Computed properties of CaPdZn2Ge (Imm2)

The starting structure is a calculated one from the Alexandria database (agm005002999).

Method
Structure relaxed by r2SCAN in the program VASP. Relaxed separately: PBEsol (VASP) and the machine-learned potential PET-OMAD-S.

Computing times, on virtual CPUs of a shared Intel Xeon server
Method | k-points | One run
r2SCAN (VASP) | 10×10×13 | not given
r2SCAN (GPAW) | 10×10×13 | 16 min on 8 CPUs
PBEsol (VASP) | 10×10×13 | not given
TASK (VASP) | 10×10×13 | not given
PET-OMAD-S | n/a | under 1 s on 1 CPU
One run is the wall time to compute the 5-atom cell from scratch, at fixed geometry with those k-points, plus any analysis of its bands, orbitals and charges, which differs between methods.

The density of states is a broadened average over interpolated bands, and can be 20% or more from the value at the Fermi level itself.

Structure
The crystal is orthorhombic (Imm2). Its primitive cell in extended XYZ format, in Å:
5
Lattice="-2.0909 -2.1264 5.2373 -2.0909 -2.1264 -5.2373 4.1816 0.0001 0" pbc="T T T"
Ca -2.091 -2.126 -5.236
Zn -2.091 -2.126 1.261
Zn 0 -2.126 -2.61
Ge -2.091 -2.126 -1.208
Pd 0 -2.126 2.714

Properties
Formation energy (eV/atom): r2SCAN gives −0.497, PBEsol gives −0.470, PET-OMAD-S gives −0.489
Volume per atom (Å³): r2SCAN gives 18.63, PBEsol gives 18.19, PET-OMAD-S gives 18.03
Bulk modulus (GPa): PET-OMAD-S gives 79
Density of states at E_F (states/eV per atom): r2SCAN gives 0.45, PBEsol gives 0.48

It has no band gap in r2SCAN.

Stability
At 0 K, PET-OMAD-S finds no imaginary vibration in a supercell of 80 atoms.